Relaxed structures: LaAgMo2O8

Biaxial strain was applied to LaAgMo2O8 in the (001) plane. Positive strain is tensile. The atoms and the rest of the lattice relaxed, so that the only stress is the imposed one.

LaAgMo2O8 (I-4), -1.5% biaxial strain in the (001) plane, relaxed in r2SCAN:
{"group": "I-4", "cell": {"a": 5.291, "c": 11.768}, "sites": [["Ag", "2a", 0, 0, 0], ["La", "2d", 0, 0.5, 0.75], ["Mo", "2b", 0, 0, 0.5], ["Mo", "2c", 0, 0.5, 0.25], ["O", "8g", 0.144, 0.2354, 0.5858], ["O", "8g", 0.1484, 0.7408, 0.1689]]}

LaAgMo2O8 (I-4), -1.5% biaxial strain in the (001) plane, relaxed in PBEsol:
{"group": "I-4", "cell": {"a": 5.257, "c": 11.636}, "sites": [["Ag", "2a", 0, 0, 0], ["La", "2d", 0, 0.5, 0.75], ["Mo", "2b", 0, 0, 0.5], ["Mo", "2c", 0, 0.5, 0.25], ["O", "8g", 0.1477, 0.2361, 0.5866], ["O", "8g", 0.151, 0.7415, 0.1676]]}

LaAgMo2O8 (I-4), -1.5% biaxial strain in the (001) plane, relaxed in r2SCAN+rVV10:
{"group": "I-4", "cell": {"a": 5.263, "c": 11.677}, "sites": [["Ag", "2a", 0, 0, 0], ["La", "2d", 0, 0.5, 0.75], ["Mo", "2b", 0, 0, 0.5], ["Mo", "2c", 0, 0.5, 0.25], ["O", "8g", 0.1477, 0.2352, 0.5863], ["O", "8g", 0.1497, 0.741, 0.1678]]}

LaAgMo2O8 (I-4), +1.5% biaxial strain in the (001) plane, relaxed in r2SCAN:
{"group": "I-4", "cell": {"a": 5.452, "c": 11.423}, "sites": [["Ag", "2a", 0, 0, 0], ["La", "2d", 0, 0.5, 0.75], ["Mo", "2b", 0, 0, 0.5], ["Mo", "2c", 0, 0.5, 0.25], ["O", "8g", 0.1366, 0.232, 0.5876], ["O", "8g", 0.147, 0.7339, 0.1669]]}

LaAgMo2O8 (I-4), +1.5% biaxial strain in the (001) plane, relaxed in PBEsol:
{"group": "I-4", "cell": {"a": 5.417, "c": 11.285}, "sites": [["Ag", "2a", 0, 0, 0], ["La", "2d", 0, 0.5, 0.75], ["Mo", "2b", 0, 0, 0.5], ["Mo", "2c", 0, 0.5, 0.25], ["O", "8g", 0.14, 0.2326, 0.5887], ["O", "8g", 0.1491, 0.7349, 0.1655]]}

LaAgMo2O8 (I-4), +1.5% biaxial strain in the (001) plane, relaxed in r2SCAN+rVV10:
{"group": "I-4", "cell": {"a": 5.423, "c": 11.33}, "sites": [["Ag", "2a", 0, 0, 0], ["La", "2d", 0, 0.5, 0.75], ["Mo", "2b", 0, 0, 0.5], ["Mo", "2c", 0, 0.5, 0.25], ["O", "8g", 0.141, 0.2316, 0.588], ["O", "8g", 0.1489, 0.7341, 0.1659]]}

LaAgMo2O8 (I-4), +3% biaxial strain in the (001) plane, relaxed in r2SCAN:
{"group": "I-4", "cell": {"a": 5.533, "c": 11.268}, "sites": [["Ag", "2a", 0, 0, 0], ["La", "2d", 0, 0.5, 0.75], ["Mo", "2b", 0, 0, 0.5], ["Mo", "2c", 0, 0.5, 0.25], ["O", "8g", 0.1317, 0.2306, 0.5887], ["O", "8g", 0.145, 0.7308, 0.1657]]}

LaAgMo2O8 (I-4), +3% biaxial strain in the (001) plane, relaxed in PBEsol:
{"group": "I-4", "cell": {"a": 5.497, "c": 11.13}, "sites": [["Ag", "2a", 0, 0, 0], ["La", "2d", 0, 0.5, 0.75], ["Mo", "2b", 0, 0, 0.5], ["Mo", "2c", 0, 0.5, 0.25], ["O", "8g", 0.1349, 0.2311, 0.5899], ["O", "8g", 0.1467, 0.7319, 0.1642]]}

LaAgMo2O8 (I-4), +3% biaxial strain in the (001) plane, relaxed in r2SCAN+rVV10:
{"group": "I-4", "cell": {"a": 5.503, "c": 11.176}, "sites": [["Ag", "2a", 0, 0, 0], ["La", "2d", 0, 0.5, 0.75], ["Mo", "2b", 0, 0, 0.5], ["Mo", "2c", 0, 0.5, 0.25], ["O", "8g", 0.1364, 0.23, 0.5891], ["O", "8g", 0.1472, 0.7309, 0.1647]]}

LaAgMo2O8 (I-4), +3% biaxial strain in the (001) plane, other dimensions held, relaxed in r2SCAN:
{"group": "I-4", "cell": {"a": 5.533, "c": 11.589}, "sites": [["Ag", "2a", 0, 0, 0], ["La", "2d", 0, 0.5, 0.75], ["Mo", "2b", 0, 0, 0.5], ["Mo", "2c", 0, 0.5, 0.25], ["O", "8g", 0.1267, 0.2325, 0.5872], ["O", "8g", 0.1427, 0.733, 0.1685]]}

LaAgMo2O8 (I-4), +3% biaxial strain in the (001) plane, other dimensions held, relaxed in PBEsol:
{"group": "I-4", "cell": {"a": 5.497, "c": 11.453}, "sites": [["Ag", "2a", 0, 0, 0], ["La", "2d", 0, 0.5, 0.75], ["Mo", "2b", 0, 0, 0.5], ["Mo", "2c", 0, 0.5, 0.25], ["O", "8g", 0.1294, 0.2333, 0.5882], ["O", "8g", 0.1443, 0.7342, 0.1671]]}

LaAgMo2O8 (I-4), +3% biaxial strain in the (001) plane, other dimensions held, relaxed in r2SCAN+rVV10:
{"group": "I-4", "cell": {"a": 5.503, "c": 11.497}, "sites": [["Ag", "2a", 0, 0, 0], ["La", "2d", 0, 0.5, 0.75], ["Mo", "2b", 0, 0, 0.5], ["Mo", "2c", 0, 0.5, 0.25], ["O", "8g", 0.1312, 0.2322, 0.5875], ["O", "8g", 0.1445, 0.7333, 0.1675]]}
